Relaxed structures: InGaN2

One point defect at a time was put into InGaN2: Ga vacancy (site 2 of 2); In vacancy (site 2 of 2). The perfect cell has 32 atoms. Its lattice was held, and the atoms relaxed.

A neutral Ga vacancy (site 2 of 2) in InGaN2 (P3m1), 32-atom cell, spin-polarized, relaxed in PBEsol (Quantum ESPRESSO):
{"group": "P3m1", "cell": {"a": 6.701, "c": 10.986}, "sites": [["Ga", "1b", "1/3", "2/3", 0.9932], ["Ga", "3d", 0.0025, 0.5012, 0.7635], ["Ga", "3d", 0.3346, 0.1673, 0.9905], ["In", "1a", 0, 0, 0.2413], ["In", "1b", "1/3", "2/3", 0.5111], ["In", "3d", 0.0004, 0.5002, 0.2417], ["In", "3d", 0.3337, 0.1668, 0.5121], ["N", "1a", 0, 0, 0.4365], ["N", "1a", 0, 0, 0.9574], ["N", "1b", "1/3", "2/3", 0.1682], ["N", "1b", "1/3", "2/3", 0.7089], ["N", "3d", 0.0005, 0.5003, 0.4347], ["N", "3d", 0.0013, 0.5006, 0.9404], ["N", "3d", 0.3341, 0.167, 0.1678], ["N", "3d", 0.3769, 0.1885, 0.703]]}

A neutral In vacancy (site 2 of 2) in InGaN2 (P3m1), 32-atom cell, spin-polarized, relaxed in PBEsol (Quantum ESPRESSO):
{"group": "P3m1", "cell": {"a": 6.701, "c": 10.986}, "sites": [["Ga", "1a", 0, 0, 0.9897], ["Ga", "1c", "2/3", "1/3", 0.7621], ["Ga", "3d", 0, 0.5, 0.9915], ["Ga", "3d", 0.1665, 0.333, 0.76], ["In", "1c", "2/3", "1/3", 0.2411], ["In", "3d", 0.166, 0.3321, 0.243], ["In", "3d", 0.5016, 0.0033, 0.5128], ["N", "1a", 0, 0, 0.1662], ["N", "1a", 0, 0, 0.7253], ["N", "1c", "2/3", "1/3", 0.4351], ["N", "1c", "2/3", "1/3", 0.9392], ["N", "3d", 0.0004, 0.5002, 0.1669], ["N", "3d", 0.1673, 0.3345, 0.9393], ["N", "3d", 0.1735, 0.347, 0.4341], ["N", "3d", 0.5002, 0.0004, 0.7091]]}
